Relaxed structures: Ru7Rh5

The amount of Ag in Ru7Rh5 was varied, by putting it in place of one Rh atom (next to 12 Rh) in cells of 36 and 12 atoms. In each cell the atoms and the lattice relaxed.

Ru7Rh5 (P-6m2), relaxed in r2SCAN (GPAW):
{"group": "P-6m2", "cell": {"a": 2.714, "c": 25.8}, "sites": [["Rh", "1d", "1/3", "2/3", 0.5], ["Rh", "2i", "2/3", "1/3", 0.0831], ["Rh", "2i", "2/3", "1/3", 0.4144], ["Ru", "1c", "1/3", "2/3", 0], ["Ru", "2h", "1/3", "2/3", 0.1679], ["Ru", "2h", "1/3", "2/3", 0.3309], ["Ru", "2i", "2/3", "1/3", 0.2496]]}

Ru7Rh5 (P-6m2), relaxed in r2SCAN-L (VASP):
{"group": "P-6m2", "cell": {"a": 2.725, "c": 25.916}, "sites": [["Rh", "1d", "1/3", "2/3", 0.5], ["Rh", "2i", "2/3", "1/3", 0.0831], ["Rh", "2i", "2/3", "1/3", 0.4147], ["Ru", "1c", "1/3", "2/3", 0], ["Ru", "2h", "1/3", "2/3", 0.1678], ["Ru", "2h", "1/3", "2/3", 0.3312], ["Ru", "2i", "2/3", "1/3", 0.2497]]}

Ru7Rh5 (P-6m2), relaxed in LDA (SIESTA):
{"group": "P-6m2", "cell": {"a": 2.68, "c": 25.509}, "sites": [["Rh", "1d", "1/3", "2/3", 0.5], ["Rh", "2i", "2/3", "1/3", 0.0831], ["Rh", "2i", "2/3", "1/3", 0.4151], ["Ru", "1c", "1/3", "2/3", 0], ["Ru", "2h", "1/3", "2/3", 0.1677], ["Ru", "2h", "1/3", "2/3", 0.3317], ["Ru", "2i", "2/3", "1/3", 0.2498]]}

Ag substituting for Rh (next to 12 Rh) in Ru7Rh5 (P-6m2), 6.67% Ag, relaxed in PBEsol (VASP):
{"group": "P-62m", "cell": {"a": 4.667, "c": 25.708}, "sites": [["Ag", "1b", 0, 0, 0.5], ["Rh", "2d", "1/3", "2/3", 0.5], ["Rh", "6i", 0, 0.3334, 0.0828], ["Rh", "6i", 0, 0.3389, 0.4128], ["Ru", "1a", 0, 0, 0], ["Ru", "2c", "1/3", "2/3", 0], ["Ru", "2e", 0, 0, 0.1672], ["Ru", "2e", 0, 0, 0.3308], ["Ru", "4h", "1/3", "2/3", 0.1671], ["Ru", "4h", "1/3", "2/3", 0.3299], ["Ru", "6i", 0, 0.3334, 0.2487]]}

Ag substituting for Rh (next to 12 Rh) in Ru7Rh5 (P-6m2), 20% Ag, relaxed in PBEsol (VASP):
12
Lattice="2.6974 0 0 -1.3487 2.336 0 0 0 25.9666" pbc="T T T"
Ru 0 1.557 0
Rh 1.349 0.779 2.127
Ru 0 1.557 4.297
Ru 1.349 0.779 6.397
Ru 0 1.557 8.486
Rh 1.349 0.779 10.601
Ag 0 1.557 12.983
Rh 1.349 0.779 15.365
Ru 0 1.557 17.48
Ru 1.349 0.779 19.57
Ru 0 1.557 21.67
Rh 1.349 0.779 23.84

Ag substituting for Rh (next to 12 Rh) in Ru7Rh5 (P-6m2), 20% Ag, relaxed in r2SCAN (GPAW):
12
Lattice="2.7183 0 0 -1.3592 2.3541 0 0 0 26.2031" pbc="T T T"
Ru 0 1.569 0
Rh 1.359 0.785 2.144
Ru 0 1.569 4.338
Ru 1.359 0.785 6.442
Ru 0 1.569 8.537
Rh 1.359 0.785 10.676
Ag 0 1.569 13.102
Rh 1.359 0.785 15.527
Ru 0 1.569 17.667
Ru 1.359 0.785 19.761
Ru 0 1.569 21.866
Rh 1.359 0.785 24.059

Ag substituting for Rh (next to 12 Rh) in Ru7Rh5 (P-6m2), 20% Ag, relaxed in r2SCAN-L (VASP):
12
Lattice="2.7299 0 0 -1.365 2.3642 0 0 0 26.3202" pbc="T T T"
Ru 0 1.576 0
Rh 1.365 0.788 2.153
Ru 0 1.576 4.352
Ru 1.365 0.788 6.471
Ru 0 1.576 8.579
Rh 1.365 0.788 10.726
Ag 0 1.576 13.16
Rh 1.365 0.788 15.594
Ru 0 1.576 17.741
Ru 1.365 0.788 19.849
Ru 0 1.576 21.968
Rh 1.365 0.788 24.167

Ag substituting for Rh (next to 12 Rh) in Ru7Rh5 (P-6m2), 20% Ag, relaxed in LDA (SIESTA):
12
Lattice="2.6851 0 0 -1.3425 2.3254 0 0 0 25.8427" pbc="T T T"
Ru 0 1.55 0
Rh 1.343 0.775 2.12
Ru 0 1.55 4.279
Ru 1.343 0.775 6.373
Ru 0 1.55 8.458
Rh 1.343 0.775 10.561
Ag 0 1.55 12.921
Rh 1.343 0.775 15.282
Ru 0 1.55 17.385
Ru 1.343 0.775 19.47
Ru 0 1.55 21.564
Rh 1.343 0.775 23.723
